Relaxed structures: Rb3NaAu2Bi2

In Rb3NaAu2Bi2, every Bi atom was replaced by P or As. Each began in the structure of Rb3NaAu2Bi2, and the atoms and the lattice relaxed within its symmetry.

Rb3NaAu2P2 (Pm), unstable to distortion according to a learned potential, relaxed in PBEsol (VASP):
{"group": "Pm", "cell": {"a": 6.213, "b": 6.115, "c": 6.235, "beta": 105.22}, "sites": [["Au", "2c", 0.8212, 0.248, 0.4711], ["Na", "1b", 0.3513, 0.5, 0.3393], ["P", "1a", 0.5718, 0, 0.2319], ["P", "1b", 0.0872, 0.5, 0.6801], ["Rb", "1a", 0.0173, 0, 0.0152], ["Rb", "1a", 0.3502, 0, 0.6605], ["Rb", "1b", 0.6552, 0.5, 0.9479]]}

Rb3NaAu2P2 (Pm), unstable to distortion according to a learned potential, relaxed in r2SCAN (VASP):
{"group": "Pm", "cell": {"a": 6.256, "b": 6.225, "c": 6.296, "beta": 105.25}, "sites": [["Au", "2c", 0.8198, 0.2482, 0.4696], ["Na", "1b", 0.36, 0.5, 0.3447], ["P", "1a", 0.5716, 0, 0.236], ["P", "1b", 0.0849, 0.5, 0.6728], ["Rb", "1a", 0.0151, 0, 0.0143], ["Rb", "1a", 0.3474, 0, 0.6617], ["Rb", "1b", 0.6569, 0.5, 0.9484]]}

Rb3NaAu2As2 (Pm), relaxed in PBEsol (VASP):
{"group": "Pm", "cell": {"a": 6.273, "b": 6.169, "c": 6.421, "beta": 105.25}, "sites": [["As", "1a", 0.2238, 0, 0.5602], ["As", "1b", 0.6913, 0.5, 0.0987], ["Au", "2c", 0.4748, 0.2474, 0.8205], ["Na", "1b", 0.3328, 0.5, 0.3602], ["Rb", "1a", 0.0159, 0, 0.0106], ["Rb", "1a", 0.6562, 0, 0.3411], ["Rb", "1b", 0.9478, 0.5, 0.6638]]}

Rb3NaAu2As2 (Pm), relaxed in r2SCAN (VASP):
{"group": "Pm", "cell": {"a": 6.326, "b": 6.281, "c": 6.458, "beta": 105.21}, "sites": [["As", "1a", 0.2277, 0, 0.5603], ["As", "1b", 0.6841, 0.5, 0.0964], ["Au", "2c", 0.4732, 0.2478, 0.8192], ["Na", "1b", 0.3379, 0.5, 0.3677], ["Rb", "1a", 0.0148, 0, 0.009], ["Rb", "1a", 0.6577, 0, 0.3385], ["Rb", "1b", 0.9486, 0.5, 0.6652]]}
